Computed properties of In4Al2N5Sb (P3m1)

In4Al2N5Sb was built from In4Ga2N5As (P3m1; itself made from InN by substitution) by replacing Ga by Al, then replacing As by Sb.

VASP relaxed the cell in r2SCAN+rVV10, with PBE PAW potentials (N, Al, In_d, Sb), a 520 eV cutoff, Gaussian smearing of 0.1 eV. A copy was also relaxed with rev-vdW-DF2 (VASP) and vdW-DF3-opt2 (Quantum ESPRESSO).

Computing times, on virtual CPUs of a shared Intel Xeon server
Method | k-points | One run
r2SCAN+rVV10 (VASP) | 10×10×2 | not given
rev-vdW-DF2 (VASP) | 10×10×2 | not given
vdW-DF3-opt2 (Quantum ESPRESSO) | 10×10×2 | 3.7 min on 8 CPUs
TPSS (VASP) | 10×10×2 | not given
HSE06 (VASP) | 10×10×2 | not given
HSE12 (VASP) | 10×10×2 | not given
One run is the wall time to compute the 12-atom cell from scratch, at fixed geometry with those k-points, plus any analysis of its bands, orbitals and charges, which differs between methods. HSE06 (VASP) takes its exact exchange from every second k-point along each axis. HSE12 (VASP) takes its exact exchange from every second k-point along each axis.

vdW-DF3-opt2 is a nonlocal van der Waals functional of the third generation, whose exchange and kernel were fitted together to molecular dimers. The density of states is a broadened average over interpolated bands, and can be 20% or more from the value at the Fermi level itself.

The crystal is trigonal (P3m1). Its primitive cell in fractional coordinates:
a, b, c = 3.325, 3.325, 20.255 Å; α, β, γ = 90°, 90°, 120°
N 0.6667 0.3333 0.0496
N 0 0 0.6621
N 0.6667 0.3333 0.5147
N 0 0 0.931
N 0.6667 0.3333 0.8121
Al 0.6667 0.3333 0.9578
Al 0 0 0.8385
Sb 0 0 0.2342
In 0 0 0.0926
In 0 0 0.5562
In 0.6667 0.3333 0.4071
In 0.6667 0.3333 0.704

Method | Formation energy (eV/atom) | Volume per atom (Å³) | Density of states within 0.4 eV of E_F (states/eV per atom)
r2SCAN+rVV10 | −0.506 | 16.17 | 0.12
rev-vdW-DF2 | −0.386 | 16.35 | 0.16
vdW-DF3-opt2 | −0.403 | 16.29 | 0.16

It has no band gap in r2SCAN+rVV10. It has none in HSE06 or HSE12 either.